Relaxed structures: Pt8Ge3Si5

One point defect at a time was put into Pt8Ge3Si5: Si vacancy (site 1 of 4); Ge vacancy (next to 1 Ge, 6 Pt and 1 Si); Ge vacancy (next to 2 Ge and 6 Pt). The perfect cell has 32 atoms. Its lattice was held, and the atoms relaxed.

A neutral Si vacancy (site 1 of 4) in Pt8Ge3Si5 (Pm), 32-atom cell, relaxed in r2SCAN:
31
Lattice="-5.639 0 -6.0381 5.6893 0 -6.0339 5.6642 -7.3008 0.0021" pbc="T T T"
Pt 2.814 -1.853 -10.337
Pt 2.804 -5.414 -10.23
Ge 4.638 -7.279 -9.615
Si 4.627 -3.711 -9.596
Ge 1.032 -5.486 -8.458
Ge 6.768 -5.482 -8.539
Ge 1.077 -1.831 -8.526
Pt 2.857 -0.043 -7.861
Pt 2.938 -7.298 -7.788
Pt 2.954 -3.616 -7.843
Pt 5.71 -3.681 -7.156
Pt -0.003 -3.629 -7.175
Pt 0.073 -0.008 -7.086
Si -1.77 -1.868 -6.551
Si 3.917 -5.465 -6.524
Si 3.897 -1.77 -6.544
Si 7.628 -7.178 -5.599
Si 7.586 -3.716 -5.624
Si 1.791 -3.641 -5.564
Si 1.816 -7.275 -5.528
Pt -0.028 -5.438 -4.861
Pt 5.666 -5.445 -4.868
Pt -0.048 -1.945 -4.872
Pt 5.623 -1.915 -4.866
Pt 2.851 -5.408 -4.264
Pt 2.788 -1.785 -4.31
Si 4.657 -3.681 -3.471
Ge -1.013 -0.015 -3.5
Ge 1.047 -1.827 -2.503
Pt 2.847 -3.572 -1.884
Pt 0.01 -0.064 -1.067

A neutral Si vacancy (site 1 of 4) in Pt8Ge3Si5 (Pm), 32-atom cell, relaxed in PBE:
31
Lattice="-5.6792 0 -6.0791 5.7342 0 -6.079 5.7067 -7.3628 0" pbc="T T T"
Pt 2.843 -1.88 -10.414
Pt 2.83 -5.463 -10.305
Ge 4.679 -7.336 -9.695
Si 4.662 -3.736 -9.672
Ge 6.821 -5.529 -8.599
Ge 1.089 -1.841 -8.58
Ge 1.045 -5.534 -8.509
Pt 2.976 -3.649 -7.9
Pt 2.884 -0.042 -7.91
Pt -2.743 -0.003 -7.842
Pt -0.011 -3.656 -7.226
Pt 5.747 -3.706 -7.209
Pt 0.071 -0.001 -7.124
Si 3.953 -5.513 -6.58
Si -1.777 -1.884 -6.602
Si 3.933 -1.789 -6.598
Si 7.639 -3.752 -5.665
Si 1.83 -7.343 -5.56
Si 7.684 -7.247 -5.63
Si 1.801 -3.678 -5.605
Pt -0.021 -5.467 -4.905
Pt 5.713 -5.473 -4.909
Pt -0.04 -1.957 -4.914
Pt 5.673 -1.934 -4.908
Pt 2.878 -5.46 -4.301
Pt 2.817 -1.817 -4.345
Si 4.688 -3.707 -3.504
Ge -1.019 -0.011 -3.534
Ge 1.059 -1.84 -2.516
Pt 2.868 -3.612 -1.896
Pt 0.005 -0.063 -1.062

A neutral Ge vacancy (next to 1 Ge, 6 Pt and 1 Si) in Pt8Ge3Si5 (Pm), 32-atom cell, relaxed in r2SCAN:
31
Lattice="-5.639 0 -6.0381 5.6893 0 -6.0339 5.6642 -7.3008 0.0021" pbc="T T T"
Pt 2.869 -5.379 -10.302
Pt 2.807 -1.76 -10.332
Ge 4.795 -7.239 -9.499
Si 4.805 -3.795 -9.484
Ge 1.084 -5.485 -8.535
Ge 1.077 -1.775 -8.514
Pt 2.947 -3.617 -7.876
Pt 2.912 -7.27 -7.817
Pt 2.887 0 -7.803
Pt 5.664 -3.733 -7.176
Pt 0.027 -3.647 -7.198
Pt -0.002 -0.023 -7.071
Si 3.923 -5.469 -6.531
Si -1.772 -1.817 -6.542
Si 3.916 -1.818 -6.547
Si 7.515 -7.24 -5.567
Si 7.483 -3.627 -5.595
Si 1.792 -7.223 -5.504
Si 1.776 -3.628 -5.537
Pt -0.036 -5.468 -4.949
Pt 5.687 -5.472 -4.881
Pt -0.058 -1.976 -4.855
Pt 5.625 -1.937 -4.864
Pt 2.797 -5.375 -4.307
Pt 2.806 -1.79 -4.29
Si 4.614 -3.694 -3.527
Ge -1.043 -0.019 -3.54
Ge 1.046 -1.901 -2.493
Pt 2.884 -3.615 -1.822
Pt 0.034 -0.074 -1.098
Si 3.831 -5.466 -0.544

A neutral Ge vacancy (next to 1 Ge, 6 Pt and 1 Si) in Pt8Ge3Si5 (Pm), 32-atom cell, relaxed in PBE:
31
Lattice="-5.6792 0 -6.0791 5.7342 0 -6.079 5.7067 -7.3628 0" pbc="T T T"
Pt 2.897 -5.441 -10.376
Pt 2.84 -1.805 -10.406
Ge 4.841 -7.288 -9.573
Si 4.833 -3.809 -9.566
Ge 1.095 -5.53 -8.587
Ge 1.089 -1.783 -8.569
Pt 2.937 -7.344 -7.87
Pt 2.969 -3.657 -7.934
Pt 2.911 -0.009 -7.851
Pt 5.706 -3.77 -7.237
Pt 0.023 -3.664 -7.249
Pt 5.709 -7.362 -7.111
Si 3.954 -5.519 -6.582
Si -1.779 -1.835 -6.595
Si 3.951 -1.841 -6.602
Si 7.571 -7.315 -5.594
Si 1.792 -3.666 -5.58
Si 7.537 -3.671 -5.636
Si 1.805 -7.302 -5.532
Pt -0.029 -5.492 -4.989
Pt 5.734 -5.486 -4.917
Pt -0.048 -1.975 -4.899
Pt 5.674 -1.945 -4.91
Pt 2.819 -5.435 -4.341
Pt 2.833 -1.83 -4.32
Si 4.642 -3.712 -3.56
Ge -1.054 -0.007 -3.575
Ge 1.056 -1.91 -2.502
Pt 2.903 -3.656 -1.833
Pt 0.028 -0.065 -1.095
Si 3.864 -5.516 -0.553

A neutral Ge vacancy (next to 2 Ge and 6 Pt) in Pt8Ge3Si5 (Pm), 32-atom cell, relaxed in r2SCAN:
31
Lattice="-5.639 0 -6.0381 5.6893 0 -6.0339 5.6642 -7.3008 0.0021" pbc="T T T"
Pt 2.83 -5.453 -10.3
Pt 2.872 -1.896 -10.298
Si 4.668 -3.593 -9.564
Ge -1.008 0 -9.576
Ge 6.768 -5.49 -8.527
Ge 1.104 -1.811 -8.529
Pt 2.93 -3.655 -7.851
Pt -2.77 0 -7.802
Pt 2.946 0 -7.763
Pt 0.039 -3.674 -7.209
Pt 5.703 -3.627 -7.207
Pt 0.01 0 -7.116
Si 3.93 -1.811 -6.561
Si 3.891 -5.482 -6.5
Si -1.774 -1.819 -6.502
Si 1.802 -3.653 -5.561
Si 7.467 -3.648 -5.559
Si -3.757 0 -5.471
Si 1.797 0 -5.537
Pt -0.028 -5.378 -4.868
Pt 5.693 -5.407 -4.922
Pt 0.029 -1.894 -4.924
Pt 5.637 -1.923 -4.866
Pt 2.847 -5.405 -4.262
Pt 2.805 -1.848 -4.264
Si 4.643 -3.708 -3.528
Ge 6.575 -5.585 -2.567
Ge 0.91 -1.716 -2.569
Pt 2.905 -3.646 -1.815
Pt 0.064 0 -0.997
Si 3.905 -5.49 -0.525

A neutral Ge vacancy (next to 2 Ge and 6 Pt) in Pt8Ge3Si5 (Pm), 32-atom cell, relaxed in PBE:
31
Lattice="-5.6792 0 -6.0791 5.7342 0 -6.079 5.7067 -7.3628 0" pbc="T T T"
Pt 2.859 -5.495 -10.379
Pt 2.903 -1.915 -10.378
Ge -1.011 0 -9.654
Si 4.702 -3.624 -9.639
Ge 6.826 -5.538 -8.584
Ge 1.119 -1.825 -8.584
Pt 2.952 -3.691 -7.911
Pt -2.788 0 -7.856
Pt 2.971 0 -7.817
Pt 0.034 -3.702 -7.257
Pt 5.741 -3.66 -7.257
Pt 0.007 0 -7.158
Si 3.925 -5.528 -6.556
Si -1.782 -1.834 -6.556
Si 3.963 -1.83 -6.613
Si 1.815 -3.682 -5.6
Si 7.522 -3.681 -5.6
Si 1.812 0 -5.57
Si -3.783 0 -5.501
Pt 5.738 -5.454 -4.96
Pt 0.031 -1.909 -4.96
Pt -0.02 -5.413 -4.906
Pt 5.686 -1.949 -4.906
Pt 2.875 -5.448 -4.299
Pt 2.832 -1.867 -4.3
Si 4.675 -3.739 -3.56
Ge 6.625 -5.635 -2.581
Ge 0.918 -1.728 -2.581
Pt 2.924 -3.672 -1.832
Pt 0.059 0 -0.988
Si 3.935 -5.533 -0.534
